Relaxed structures: Al8As3Sb5

One point defect at a time was put into Al8As3Sb5: Al vacancy (site 4 of 6); As-on-Sb antisite (site 1 of 4). The perfect cell has 64 atoms. Its lattice was held, and the atoms relaxed.

Al8As3Sb5 (Pm), relaxed in r2SCAN:
{"group": "Pm", "cell": {"a": 5.971, "b": 8.478, "c": 8.483, "beta": 90.01}, "sites": [["Al", "1a", 0.0227, 0, 0.764], ["Al", "1a", 0.9873, 0, 0.2399], ["Al", "1b", 0.004, 0.5, 0.7517], ["Al", "1b", 0.9689, 0.5, 0.2466], ["Al", "2c", 0.4955, 0.2381, 0.0141], ["Al", "2c", 0.5142, 0.2473, 0.4848], ["As", "1a", 0.2499, 0, 0.0103], ["As", "2c", 0.7506, 0.2457, 0.2448], ["Sb", "1a", 0.2483, 0, 0.4936], ["Sb", "1b", 0.2499, 0.5, 0.491], ["Sb", "1b", 0.2509, 0.5, 0.0081], ["Sb", "2c", 0.7488, 0.2454, 0.7537]]}

A neutral Al vacancy (site 4 of 6) in Al8As3Sb5 (Pm), 64-atom cell, spin-polarized, relaxed in PBEsol (doubtful):
63
Lattice="0.0004 -8.459 8.4667 0.0004 8.459 8.4667 -11.9011 8.459 -0.0006" pbc="T T T"
Al -2.938 2.009 0.132
Al -8.886 6.436 0.132
Al -11.778 8.53 2.005
As -4.47 2.09 2.087
Al -5.766 4.253 2.092
As -10.426 6.404 2.073
Al -3.04 2.084 4.109
Sb -1.461 4.22 4.131
Al -9.032 6.536 4.117
Sb -1.437 0.005 4.175
Sb -7.46 4.318 4.154
Sb -7.699 8.91 4.249
Sb -10.156 10.428 6.176
Sb -4.515 6.429 6.342
Al -11.803 12.564 6.288
Al -0.036 -4.239 6.359
Sb -4.462 -2.075 6.37
Sb -10.402 2.067 6.371
Sb -4.462 2.086 6.376
Al -5.998 4.243 6.372
Sb -10.406 6.384 6.398
Al -6.173 8.535 6.445
Al -6.099 0.002 6.483
Al -0.086 0.051 6.475
Sb -1.448 4.203 8.471
Al -2.949 6.434 8.539
As -1.485 8.447 8.547
Al -8.926 10.456 8.55
Sb -7.439 12.671 8.529
Sb -1.497 -4.222 8.556
Al -2.978 -1.997 8.605
As -7.458 0.018 8.564
As -1.478 0.001 8.551
Al -8.969 2.009 8.639
Al -2.944 2.008 8.584
Sb -7.449 4.202 8.56
Al -8.883 6.43 8.6
As -7.433 8.458 8.583
As -4.467 2.098 10.548
Al -11.632 4.111 10.546
As -10.417 6.329 10.545
As -4.451 6.368 10.531
Al -11.81 8.431 10.499
Al -5.854 8.453 10.507
As -10.428 10.533 10.529
Al -11.702 12.698 10.541
As -4.53 -2.015 10.572
Al -5.982 0.1 10.57
Al -5.787 4.23 10.617
As -10.275 2.025 10.702
Al -3.064 -2.099 12.568
Sb -1.468 -0.013 12.642
Al -3.059 2.084 12.583
Sb -7.533 3.907 12.628
Sb -1.49 4.232 12.606
Al -8.983 6.222 12.565
Al -3.045 6.384 12.567
Sb -7.432 8.404 12.649
Al -9.006 10.561 12.557
Al -6.006 4.224 14.78
Sb -10.38 6.34 14.843
Al -0.129 -0.024 14.928
Sb -4.446 2.088 14.866

A neutral As-on-Sb antisite (site 1 of 4) in Al8As3Sb5 (Pm), 64-atom cell, relaxed in r2SCAN:
64
Lattice="0.0004 -8.4782 8.4829 0.0004 8.4782 8.4829 -11.9415 8.4782 -0.0006" pbc="T T T"
Al -2.973 2.011 0.14
Al -11.864 8.478 2.039
As -4.511 2.066 2.101
Al -5.788 4.237 2.096
As -10.451 6.39 2.076
Al -3.072 2.101 4.115
Al -9.039 6.365 4.112
Sb -1.486 0 4.188
Sb -7.465 4.204 4.168
Sb -1.491 4.244 4.166
Sb -7.452 8.478 4.182
Al -6.18 0 6.344
Al -0.01 -4.257 6.37
Sb -4.5 -2.062 6.375
Sb -10.415 2.061 6.373
Sb -4.5 2.062 6.375
Al -5.995 4.239 6.377
Al -0.01 4.257 6.37
Sb -10.442 6.393 6.395
Sb -4.469 6.396 6.399
Sb -10.442 10.563 6.395
Al -0.135 0 6.479
Al -6.104 8.478 6.497
As -7.458 0 8.514
Sb -1.495 -4.24 8.551
Al -8.929 -2.014 8.598
Al -2.97 -2.012 8.587
As -1.492 0 8.568
Al -8.929 2.014 8.598
Al -2.97 2.012 8.587
Sb -7.47 4.239 8.552
Sb -1.495 4.24 8.551
Al -8.931 6.464 8.606
Al -2.973 6.467 8.623
As -7.463 8.478 8.601
As -1.494 8.478 8.576
Al -8.931 10.493 8.606
Sb -7.47 12.717 8.552
Al -5.899 0 10.489
Al -11.859 8.478 10.517
As -4.483 -2.083 10.555
As -10.451 2.088 10.558
As -4.483 2.083 10.555
Al -5.788 4.241 10.579
Al -11.743 4.257 10.583
As -10.42 6.418 10.586
As -4.511 6.413 10.584
Al -5.975 8.478 10.625
As -10.42 10.539 10.586
Al -11.743 12.699 10.583
Al -3.072 -2.092 12.594
Al -9.039 2.113 12.595
Al -3.072 2.092 12.594
Sb -1.491 4.235 12.649
Al -3.072 6.377 12.598
Al -8.951 6.497 12.599
Al -8.951 10.459 12.599
Sb -1.48 0 12.67
Sb -7.464 4.274 12.651
As -7.459 8.478 12.657
Sb -4.469 2.082 14.882
Al -5.995 4.239 14.86
Sb -10.414 6.418 14.856
Al -0.134 0 14.969

A neutral As-on-Sb antisite (site 1 of 4) in Al8As3Sb5 (Pm), 64-atom cell, relaxed in PBEsol:
64
Lattice="0.0004 -8.459 8.4667 0.0004 8.459 8.4667 -11.9011 8.459 -0.0006" pbc="T T T"
Al -2.964 2.007 0.141
Al -11.823 8.459 2.036
As -4.5 2.06 2.096
Al -5.768 4.228 2.093
As -10.419 6.375 2.071
Al -3.063 2.097 4.107
Al -9.009 6.351 4.105
Sb -1.48 0 4.18
Sb -7.44 4.195 4.158
Sb -1.487 4.234 4.155
Sb -7.424 8.459 4.174
Al -6.162 0 6.331
Al -0.011 -4.248 6.357
Sb -4.484 -2.056 6.363
Sb -10.377 2.055 6.36
Sb -4.484 2.056 6.363
Al -5.975 4.231 6.364
Al -0.011 4.248 6.357
Sb -10.406 6.38 6.383
Sb -4.45 6.383 6.387
Sb -10.406 10.538 6.383
Al -0.136 0 6.468
Al -6.082 8.459 6.484
Sb -1.491 -4.231 8.536
As -7.43 0 8.498
Sb -7.447 4.23 8.537
Sb -1.491 4.231 8.536
Sb -7.447 12.688 8.537
Al -8.899 -2.008 8.581
Al -2.961 -2.008 8.57
As -1.487 0 8.554
Al -8.899 2.008 8.581
Al -2.961 2.008 8.57
Al -8.901 6.449 8.588
Al -2.963 6.452 8.607
As -7.436 8.459 8.585
As -1.489 8.459 8.563
Al -8.901 10.469 8.588
As -4.47 -2.079 10.534
Al -5.879 0 10.468
As -10.419 2.084 10.537
As -4.47 2.079 10.534
Al -11.818 8.459 10.497
Al -11.701 4.249 10.564
Al -5.767 4.231 10.559
As -10.386 6.403 10.567
As -4.5 6.399 10.562
Al -5.955 8.459 10.605
As -10.386 10.515 10.567
Al -11.701 12.669 10.564
Al -3.061 -2.088 12.57
Sb -1.471 0 12.647
Al -9.009 2.108 12.571
Al -3.061 2.088 12.57
Sb -1.486 4.225 12.622
Sb -7.44 4.264 12.625
Al -3.062 6.362 12.573
Al -8.92 6.482 12.575
As -7.431 8.459 12.632
Al -8.92 10.436 12.575
Al -5.974 4.228 14.831
Sb -10.376 6.404 14.826
Al -0.133 0 14.942
Sb -4.45 2.076 14.854
